Relaxed structures: Ti3Pd5

The amount of In in Ti3Pd5 was varied, by putting it in place of one Ti atom (next to 9 Pd and 5 Ti) in cells of 32 and 16 atoms. In each cell the atoms and the lattice relaxed.

In substituting for Ti (next to 9 Pd and 5 Ti) in Ti3Pd5 (P4/mmm), 8.33% In, relaxed in r2SCAN:
{"group": "I4mm", "cell": {"a": 6.546, "c": 23.089}, "sites": [["In", "2a", 0, 0, 0.4382], ["Pd", "2a", 0, 0, 0.1894], ["Pd", "2a", 0, 0, 0.3071], ["Pd", "2a", 0, 0, 0.6907], ["Pd", "2a", 0, 0, 0.8084], ["Pd", "4b", 0, 0.5, 0.1905], ["Pd", "4b", 0, 0.5, 0.3088], ["Pd", "8c", 0.2294, 0.2294, 0.0012], ["Pd", "8c", 0.2456, 0.2456, 0.8775], ["Pd", "8c", 0.2462, 0.2462, 0.6213], ["Ti", "2a", 0, 0, 0.0708], ["Ti", "2a", 0, 0, 0.5669], ["Ti", "2a", 0, 0, 0.9295], ["Ti", "4b", 0, 0.5, 0.0682], ["Ti", "4b", 0, 0.5, 0.432], ["Ti", "8c", 0.2498, 0.2498, 0.75]]}

In substituting for Ti (next to 9 Pd and 5 Ti) in Ti3Pd5 (P4/mmm), 8.33% In, relaxed in PBEsol:
{"group": "I4mm", "cell": {"a": 6.515, "c": 22.838}, "sites": [["In", "2a", 0, 0, 0.4382], ["Pd", "2a", 0, 0, 0.1892], ["Pd", "2a", 0, 0, 0.3072], ["Pd", "2a", 0, 0, 0.6907], ["Pd", "2a", 0, 0, 0.8089], ["Pd", "4b", 0, 0.5, 0.1902], ["Pd", "4b", 0, 0.5, 0.3091], ["Pd", "8c", 0.2301, 0.2301, 0.0012], ["Pd", "8c", 0.2458, 0.2458, 0.8773], ["Pd", "8c", 0.2459, 0.2459, 0.6215], ["Ti", "2a", 0, 0, 0.0709], ["Ti", "2a", 0, 0, 0.5668], ["Ti", "2a", 0, 0, 0.9293], ["Ti", "4b", 0, 0.5, 0.0683], ["Ti", "4b", 0, 0.5, 0.4319], ["Ti", "8c", 0.2498, 0.2498, 0.75]]}

In substituting for Ti (next to 9 Pd and 5 Ti) in Ti3Pd5 (P4/mmm), 8.33% In, relaxed in HISS:
{"group": "I4mm", "cell": {"a": 6.493, "c": 23.225}, "sites": [["In", "2a", 0, 0, 0.4379], ["Pd", "2a", 0, 0, 0.1901], ["Pd", "2a", 0, 0, 0.3071], ["Pd", "2a", 0, 0, 0.6906], ["Pd", "2a", 0, 0, 0.8076], ["Pd", "4b", 0, 0.5, 0.1909], ["Pd", "4b", 0, 0.5, 0.3081], ["Pd", "8c", 0.2296, 0.2296, 0.0013], ["Pd", "8c", 0.2449, 0.2449, 0.8781], ["Pd", "8c", 0.2473, 0.2473, 0.6208], ["Ti", "2a", 0, 0, 0.0702], ["Ti", "2a", 0, 0, 0.5677], ["Ti", "2a", 0, 0, 0.9298], ["Ti", "4b", 0, 0.5, 0.0682], ["Ti", "4b", 0, 0.5, 0.4322], ["Ti", "8c", 0.2498, 0.2498, 0.7498]]}

In substituting for Ti (next to 9 Pd and 5 Ti) in Ti3Pd5 (P4/mmm), 8.33% In, relaxed in HSE06:
{"group": "I4mm", "cell": {"a": 6.522, "c": 23.15}, "sites": [["In", "2a", 0, 0, 0.438], ["Pd", "2a", 0, 0, 0.1898], ["Pd", "2a", 0, 0, 0.3069], ["Pd", "2a", 0, 0, 0.6906], ["Pd", "2a", 0, 0, 0.8079], ["Pd", "4b", 0, 0.5, 0.1907], ["Pd", "4b", 0, 0.5, 0.3085], ["Pd", "8c", 0.2293, 0.2293, 0.0013], ["Pd", "8c", 0.245, 0.245, 0.8779], ["Pd", "8c", 0.2468, 0.2468, 0.6209], ["Ti", "2a", 0, 0, 0.0704], ["Ti", "2a", 0, 0, 0.5677], ["Ti", "2a", 0, 0, 0.9296], ["Ti", "4b", 0, 0.5, 0.0683], ["Ti", "4b", 0, 0.5, 0.432], ["Ti", "8c", 0.2498, 0.2498, 0.7499]]}

In substituting for Ti (next to 9 Pd and 5 Ti) in Ti3Pd5 (P4/mmm), 16.7% In, relaxed in r2SCAN:
16
Lattice="-3.2749 3.2749 0 -3.2749 -3.2749 0 3.2749 0 11.6003" pbc="T T T"
Pd -1.637 -1.637 1.301
Pd -1.637 1.637 1.346
Pd -3.275 0 2.916
Pd 0 0 2.916
Ti -1.637 1.637 4.178
In -1.637 -1.637 4.309
Pd -3.275 0 5.878
Pd 0 0 5.878
Ti -1.637 -1.637 7.394
Ti -1.637 1.637 7.432
Pd -3.275 0 8.63
Pd 0 0 8.63
Pd -1.637 -1.637 10.215
Pd -1.637 1.637 10.197
Ti -3.275 0 11.592
Ti 0 0 11.592

In substituting for Ti (next to 9 Pd and 5 Ti) in Ti3Pd5 (P4/mmm), 16.7% In, relaxed in PBEsol:
16
Lattice="-3.2586 3.2586 0 -3.2586 -3.2586 0 3.2586 0 11.4806" pbc="T T T"
Pd -1.629 -1.629 1.29
Pd -1.629 1.629 1.341
Pd -3.259 0 2.879
Pd 0 0 2.879
Ti -1.629 1.629 4.135
In -1.629 -1.629 4.266
Pd -3.259 0 5.816
Pd 0 0 5.816
Ti -1.629 -1.629 7.321
Ti -1.629 1.629 7.352
Pd -3.259 0 8.544
Pd 0 0 8.544
Pd -1.629 -1.629 10.107
Pd -1.629 1.629 10.085
Ti -3.259 0 11.474
Ti 0 0 11.474

In substituting for Ti (next to 9 Pd and 5 Ti) in Ti3Pd5 (P4/mmm), 16.7% In, relaxed in HISS:
16
Lattice="-3.2488 3.2488 0 -3.2488 -3.2488 0 3.2488 0 11.6683" pbc="T T T"
Pd -1.624 -1.624 1.306
Pd -1.624 1.624 1.335
Pd -3.249 0 2.949
Pd 0 0 2.949
Ti -1.624 1.624 4.186
In -1.624 -1.624 4.337
Pd -3.249 0 5.915
Pd 0 0 5.915
Ti -1.624 -1.624 7.441
Ti -1.624 1.624 7.486
Pd -3.249 0 8.668
Pd 0 0 8.668
Pd -1.624 -1.624 10.279
Pd -1.624 1.624 10.267
Ti -3.249 0 11.657
Ti 0 0 11.657

In substituting for Ti (next to 9 Pd and 5 Ti) in Ti3Pd5 (P4/mmm), 16.7% In, relaxed in HSE06:
16
Lattice="-3.2646 3.2646 0 -3.2646 -3.2646 0 3.2646 0 11.6288" pbc="T T T"
Pd -1.632 -1.632 1.298
Pd -1.632 1.632 1.34
Pd -3.265 0 2.931
Pd 0 0 2.931
Ti -1.632 1.632 4.169
In -1.632 -1.632 4.319
Pd -3.265 0 5.896
Pd 0 0 5.896
Ti -1.632 -1.632 7.421
Ti -1.632 1.632 7.463
Pd -3.265 0 8.644
Pd 0 0 8.644
Pd -1.632 -1.632 10.244
Pd -1.632 1.632 10.225
Ti -3.265 0 11.619
Ti 0 0 11.619
